Relaxed structures: InAuSb2

In InAuSb2, every Au atom was replaced by Al or Cu. Each began in the structure of InAuSb2, and the atoms and the lattice relaxed within its symmetry.

InAuSb2 (Cmmm), relaxed in TM (VASP):
{"group": "Cmmm", "cell": {"a": 5.888, "b": 8.063, "c": 4.228}, "sites": [["Au", "2a", 0, 0, 0], ["In", "2b", 0, 0.5, 0], ["Sb", "4j", 0, 0.2159, 0.5]]}

InAlSb2 (Cmmm), unstable to distortion according to a learned potential, relaxed in PBEsol (our DFT code):
{"group": "Cmmm", "cell": {"a": 5.944, "b": 8.497, "c": 4.084}, "sites": [["Al", "2a", 0, 0, 0], ["In", "2b", 0, 0.5, 0], ["Sb", "4j", 0, 0.2242, 0.5]]}

InCuSb2 (Cmmm), relaxed in r2SCAN (our DFT code):
{"group": "Cmmm", "cell": {"a": 5.516, "b": 8.975, "c": 4.055}, "sites": [["Cu", "2a", 0, 0, 0], ["In", "2b", 0, 0.5, 0], ["Sb", "4j", 0, 0.183, 0.5]]}

InCuSb2 (Cmmm), relaxed in TM (VASP):
{"group": "Cmmm", "cell": {"a": 5.477, "b": 8.733, "c": 3.975}, "sites": [["Cu", "2a", 0, 0, 0], ["In", "2b", 0, 0.5, 0], ["Sb", "4j", 0, 0.1871, 0.5]]}

InCuSb2 (P2/m), held on the lattice of InAuSb2, relaxed in PBEsol (our DFT code):
{"group": "P2/m", "cell": {"a": 5.092, "b": 4.207, "c": 5.094, "beta": 110.11}, "sites": [["Cu", "1a", 0, 0, 0], ["In", "1g", 0.5, 0, 0.5], ["Sb", "2n", 0.1914, 0.5, 0.8086]]}
